Computed properties of Ti3Pt2Cu2Al (Pmm2)

Ti3Pt2Cu2Al was modelled from Ti3Co2Cu2Al (Pmm2; itself made from TiCu by substitution) by replacing Co by Pt.

How was it computed?
PBEsol: plane-wave DFT (VASP), gave the structure
PET-OMat-S: machine-learned potential, relaxed for itself
SCAN+rVV10: meta-GGA DFT (VASP), at the PBEsol geometry
r2SCAN: meta-GGA DFT (VASP), at the PBEsol geometry

Computing times, on virtual CPUs of a shared Intel Xeon server
Method | k-points | One run
PBEsol (VASP) | 8×8×6 | 2.9 min on 2 CPUs
SCAN+rVV10 (VASP) | 8×8×6 | 8.2 min on 4 CPUs
r2SCAN (VASP) | 8×8×6 | 6 min on 4 CPUs
PET-OMat-S | n/a | under 1 s on 1 CPU
One run is the wall time to compute the 8-atom cell from scratch, at fixed geometry with those k-points, plus any analysis of its bands, orbitals and charges, which differs between methods.

SCAN+rVV10 is the meta-GGA SCAN with nonlocal correlation for dispersion forces. The density of states is a broadened average over interpolated bands, and can be 20% or more from the value at the Fermi level itself.

Where are the atoms?
The crystal is orthorhombic, Pmm2 (No. 25), with a = 4.426 Å, b = 4.494 Å, c = 5.894 Å. Its sites are Al 1c (1/2, 0, 0.356); Ti 1d (1/2, 1/2, 0.648), 1b (0, 1/2, 0.344), 1a (0, 0, 0.651); Pt 1b (0, 1/2, 0.852), 1a (0, 0, 0.138); Cu 1d (1/2, 1/2, 0.119), 1c (1/2, 0, 0.891).

What is known of its stability?
At 0 K, PET-OMat-S finds a vibration that is very soft or unstable.

What does the calculation predict?
Property | Method and value
Formation energy (eV/atom) | PBEsol gives −0.509, PET-OMat-S gives −0.519
Volume per atom (Å³) | PBEsol gives 14.65, PET-OMat-S gives 15.11
Density of states at E_F (states/eV per atom) | PBEsol gives 0.83, SCAN+rVV10 gives 0.76, r2SCAN gives 0.74

It has no band gap in PBEsol, and the states at the Fermi level are mainly Ti d.